Relaxed structures: MgCoB

In MgCoB, every Mg atom was replaced by Al, Zn or Ag. Each began in the structure of MgCoB, and the atoms and the lattice relaxed within its symmetry.

MgCoB (P4/nmm), relaxed in LDA (CP2K):
{"group": "P4/nmm", "origin": 2, "cell": {"a": 3.462, "c": 5.669}, "sites": [["B", "2c", 0.25, 0.25, 0.1711], ["Co", "2a", 0.25, 0.75, 0], ["Mg", "2c", 0.25, 0.25, 0.6563]]}

AlCoB (P4/nmm), relaxed in PBEsol (our DFT code):
{"group": "P4/nmm", "origin": 2, "cell": {"a": 3.411, "c": 5.212}, "sites": [["Al", "2c", 0.25, 0.25, 0.66], ["B", "2c", 0.25, 0.25, 0.2265], ["Co", "2a", 0.25, 0.75, 0]]}

AlCoB (P4/nmm), relaxed in LDA (CP2K):
{"group": "P4/nmm", "origin": 2, "cell": {"a": 3.383, "c": 5.152}, "sites": [["Al", "2c", 0.25, 0.25, 0.6604], ["B", "2c", 0.25, 0.25, 0.2281], ["Co", "2a", 0.25, 0.75, 0]]}

ZnCoB (P4/nmm), relaxed in PBEsol (our DFT code):
{"group": "P4/nmm", "origin": 2, "cell": {"a": 3.42, "c": 5.154}, "sites": [["B", "2c", 0.25, 0.25, 0.2047], ["Co", "2a", 0.25, 0.75, 0], ["Zn", "2c", 0.25, 0.25, 0.6338]]}

ZnCoB (P4/nmm), relaxed in LDA (CP2K):
{"group": "P4/nmm", "origin": 2, "cell": {"a": 3.393, "c": 5.106}, "sites": [["B", "2c", 0.25, 0.25, 0.2051], ["Co", "2a", 0.25, 0.75, 0], ["Zn", "2c", 0.25, 0.25, 0.6328]]}

AgCoB (P4/nmm), unstable to distortion according to a learned potential, relaxed in PBEsol (our DFT code):
{"group": "P4/nmm", "origin": 2, "cell": {"a": 3.562, "c": 5.234}, "sites": [["Ag", "2c", 0.25, 0.25, 0.6093], ["B", "2c", 0.25, 0.25, 0.1596], ["Co", "2a", 0.25, 0.75, 0]]}

AgCoB (P4/nmm), unstable to distortion according to a learned potential, relaxed in LDA (CP2K):
{"group": "P4/nmm", "origin": 2, "cell": {"a": 3.53, "c": 5.217}, "sites": [["Ag", "2c", 0.25, 0.25, 0.6099], ["B", "2c", 0.25, 0.25, 0.1601], ["Co", "2a", 0.25, 0.75, 0]]}

AgCoB (P4/nmm), held on the lattice of MgCoB, relaxed in r2SCAN (our DFT code):
{"group": "P4/nmm", "origin": 2, "cell": {"a": 3.497, "c": 5.665}, "sites": [["Ag", "2c", 0.25, 0.25, 0.6207], ["B", "2c", 0.25, 0.25, 0.1564], ["Co", "2a", 0.25, 0.75, 0]]}

AgCoB (P4/nmm), held on the lattice of MgCoB, relaxed in PBEsol (our DFT code):
{"group": "P4/nmm", "origin": 2, "cell": {"a": 3.49, "c": 5.628}, "sites": [["Ag", "2c", 0.25, 0.25, 0.6216], ["B", "2c", 0.25, 0.25, 0.1631], ["Co", "2a", 0.25, 0.75, 0]]}

AgCoB (P4/nmm), held on the lattice of MgCoB, relaxed in LDA (CP2K):
{"group": "P4/nmm", "origin": 2, "cell": {"a": 3.462, "c": 5.666}, "sites": [["Ag", "2c", 0.25, 0.25, 0.6238], ["B", "2c", 0.25, 0.25, 0.1615], ["Co", "2a", 0.25, 0.75, 0]]}
